Relaxed structures: Y4AsSb3

In Y4AsSb3, every As atom was replaced by P or Bi. Each began in the structure of Y4AsSb3, and the atoms and the lattice relaxed within its symmetry.

Y4AsSb3 (Cmmm), relaxed in PBEsol (VASP):
{"group": "Cmmm", "cell": {"a": 8.544, "b": 12.058, "c": 4.252}, "sites": [["As", "2d", 0, 0, 0.5], ["Sb", "2c", 0, 0.5, 0.5], ["Sb", "4e", 0.25, 0.25, 0], ["Y", "4g", 0.238, 0, 0], ["Y", "4j", 0, 0.2437, 0.5]]}
